Relaxed structures: Hg2STe

In Hg2STe, one Te atom in 8 was replaced by P, Cl or Sb. All runs used one cell of 32 atoms, in which the atoms and the lattice relaxed.

P substituting for Te in Hg2STe (P-4m2), 1 in 8, relaxed in r2SCAN (VASP):
{"group": "I-42m", "cell": {"a": 12.467, "c": 12.334}, "sites": [["Hg", "8i", 0.1129, 0.1129, 0.883], ["Hg", "8i", 0.1238, 0.1238, 0.3549], ["Hg", "16j", 0.1225, 0.3701, 0.6406], ["P", "2a", 0, 0, 0], ["S", "16j", 0.0007, 0.2481, 0.7566], ["Te", "2b", 0, 0, 0.5], ["Te", "4c", 0, 0.5, 0], ["Te", "8i", 0.2486, 0.2486, 0.4976]]}

P substituting for Te in Hg2STe (P-4m2), 1 in 8, relaxed in PBEsol (VASP):
{"group": "I-42m", "cell": {"a": 12.341, "c": 12.254}, "sites": [["Hg", "8i", 0.1129, 0.1129, 0.8808], ["Hg", "8i", 0.1242, 0.1242, 0.3558], ["Hg", "16j", 0.1231, 0.3707, 0.6407], ["P", "2a", 0, 0, 0], ["S", "16j", 0.0009, 0.248, 0.7562], ["Te", "2b", 0, 0, 0.5], ["Te", "4c", 0, 0.5, 0], ["Te", "8i", 0.2492, 0.2492, 0.4977]]}

Cl substituting for Te in Hg2STe (P-4m2), 1 in 8, relaxed in r2SCAN (VASP):
{"group": "I-42m", "cell": {"a": 12.486, "c": 12.594}, "sites": [["Cl", "2a", 0, 0, 0], ["Hg", "8i", 0.1267, 0.1267, 0.8473], ["Hg", "8i", 0.1307, 0.1307, 0.3719], ["Hg", "16j", 0.1211, 0.3727, 0.6394], ["S", "16j", 0.0045, 0.2483, 0.251], ["Te", "2b", 0, 0, 0.5], ["Te", "4c", 0, 0.5, 0], ["Te", "8i", 0.2409, 0.2409, 0.0022]]}

Cl substituting for Te in Hg2STe (P-4m2), 1 in 8, relaxed in PBEsol (VASP):
{"group": "I-42m", "cell": {"a": 12.364, "c": 12.501}, "sites": [["Cl", "2a", 0, 0, 0], ["Hg", "8i", 0.1266, 0.1266, 0.8501], ["Hg", "8i", 0.1298, 0.1298, 0.3699], ["Hg", "16j", 0.1218, 0.3735, 0.6398], ["S", "16j", 0.004, 0.2483, 0.2508], ["Te", "2b", 0, 0, 0.5], ["Te", "4c", 0, 0.5, 0], ["Te", "8i", 0.2423, 0.2423, 0.0024]]}

Sb substituting for Te in Hg2STe (P-4m2), 1 in 8, relaxed in r2SCAN (VASP):
{"group": "I-42m", "cell": {"a": 12.53, "c": 12.476}, "sites": [["Hg", "8i", 0.1199, 0.1199, 0.8653], ["Hg", "8i", 0.1248, 0.1248, 0.3597], ["Hg", "16j", 0.1246, 0.3737, 0.1384], ["S", "16j", 0.0006, 0.2507, 0.7494], ["Sb", "2a", 0, 0, 0], ["Te", "2b", 0, 0, 0.5], ["Te", "4c", 0, 0.5, 0], ["Te", "8i", 0.2498, 0.2498, 0.4992]]}

Sb substituting for Te in Hg2STe (P-4m2), 1 in 8, relaxed in PBEsol (VASP):
{"group": "I-42m", "cell": {"a": 12.404, "c": 12.394}, "sites": [["Hg", "8i", 0.1201, 0.1201, 0.8639], ["Hg", "8i", 0.1252, 0.1252, 0.3605], ["Hg", "16j", 0.1246, 0.3738, 0.1386], ["S", "16j", 0.0005, 0.2506, 0.7492], ["Sb", "2a", 0, 0, 0], ["Te", "2b", 0, 0, 0.5], ["Te", "4c", 0, 0.5, 0], ["Te", "8i", 0.2496, 0.2496, 0.9993]]}
